LiSiH3O3 (Pna21)

LiSiH3O3 was built from LiCH3O3 (Pna21) by replacing C by Si.

How was it computed?
PBE+D3(BJ): plane-wave DFT, gave the structure
PBEsol0: hybrid DFT, at the PBE+D3(BJ) geometry
r2SCAN+D3(BJ): meta-GGA DFT, at the PBE+D3(BJ) geometry

Computing times, on virtual CPUs of a shared Intel Xeon (Granite Rapids) server
Method | k-points | One run
PBE+D3(BJ) | 2×4×5 | 1.9 min on 1 CPU
r2SCAN+D3(BJ) | 2×4×5 | 2.1 min on 1 CPU
PBEsol0 | 1×2×3 | 2.7 min on 1 CPU
One run is the wall time to compute the 32-atom cell from scratch, at fixed geometry with those k-points, plus any analysis of its bands, orbitals and charges, which differs between methods.

A machine-learned potential finds that this structure, once disturbed, distorts and gains at least 199 meV per atom. The PBEsol0 k-mesh misses a band edge, which was reached by a step of 0.13 eV along the PBE+D3(BJ) bands.

Where are the atoms?
{"space_group": "Pna21 (No. 33)", "abc_angstrom": [10.537, 6.059, 5.068], "angles": [90, 90, 90], "sites": [["H", "4a", 0.0151, 0.5192, 0.3419], ["H", "4a", 0.1197, 0.611, 0.1432], ["H", "4a", 0.3256, 0.1453, 0.0886], ["Li", "4a", 0.0558, 0.1085, 0.7262], ["Si", "4a", 0.2091, 0.1109, 0.2435], ["O", "4a", 0.0808, 0.0767, 0.0958], ["O", "4a", 0.225, 0.1185, 0.5523], ["O", "4a", 0.0262, 0.5994, 0.1737]]}

What does the calculation predict?
Band gap (eV): PBE+D3(BJ) gives 4.64, PBEsol0 gives 6.94, r2SCAN+D3(BJ) gives 5.16
Formation energy (eV/atom): PBE+D3(BJ) gives −1.392
Volume per atom (Å³): PBE+D3(BJ) gives 10.11
Harmonic-mean electron mass (m_e): PBE+D3(BJ) gives 1.177, r2SCAN+D3(BJ) gives 1.134

In PBE+D3(BJ) the gap is indirect; the valence edge is mainly O p; the conduction edge is mainly Si p and O p.